Relaxed structures: GeSb2Te4

One point defect at a time was put into GeSb2Te4: Te vacancy (next to 3 Sb and 3 Te); Te vacancy (next to 3 Ge and 3 Te). The perfect cell has 28 atoms. Its lattice was held, and the atoms relaxed.

A neutral Te vacancy (next to 3 Sb and 3 Te) in GeSb2Te4 (R-3m), 28-atom cell, relaxed in r2SCAN (VASP):
{"group": "R3m", "cell": {"a": 8.589, "c": 39.256}, "sites": [["Ge", "3a", 0, 0, 0.5062], ["Ge", "9b", 0.0006, 0.5003, 0.4998], ["Sb", "3a", 0, 0, 0.346], ["Sb", "3a", 0, 0, 0.6431], ["Sb", "9b", 0.0092, 0.5046, 0.6385], ["Sb", "9b", 0.1668, 0.3336, 0.6936], ["Te", "3a", 0, 0, 0.0744], ["Te", "3a", 0, 0, 0.2094], ["Te", "3a", 0, 0, 0.7937], ["Te", "9b", 0.0008, 0.5004, 0.7932], ["Te", "9b", 0.001, 0.5005, 0.931], ["Te", "9b", 0.0015, 0.5008, 0.0673], ["Te", "9b", 0.1701, 0.3401, 0.5424]]}

A neutral Te vacancy (next to 3 Ge and 3 Te) in GeSb2Te4 (R-3m), 28-atom cell, relaxed in r2SCAN (VASP):
{"group": "R3m", "cell": {"a": 8.589, "c": 39.256}, "sites": [["Ge", "3a", 0, 0, 0.0008], ["Ge", "9b", 0.1719, 0.3438, 0.3323], ["Sb", "3a", 0, 0, 0.1474], ["Sb", "3a", 0, 0, 0.8566], ["Sb", "9b", 0.0027, 0.5014, 0.1446], ["Sb", "9b", 0.168, 0.336, 0.193], ["Te", "3a", 0, 0, 0.4312], ["Te", "3a", 0, 0, 0.5736], ["Te", "3a", 0, 0, 0.7017], ["Te", "9b", 0.0013, 0.5006, 0.7036], ["Te", "9b", 0.1674, 0.3349, 0.7688], ["Te", "9b", 0.1697, 0.3395, 0.6199], ["Te", "9b", 0.1708, 0.3416, 0.9034]]}
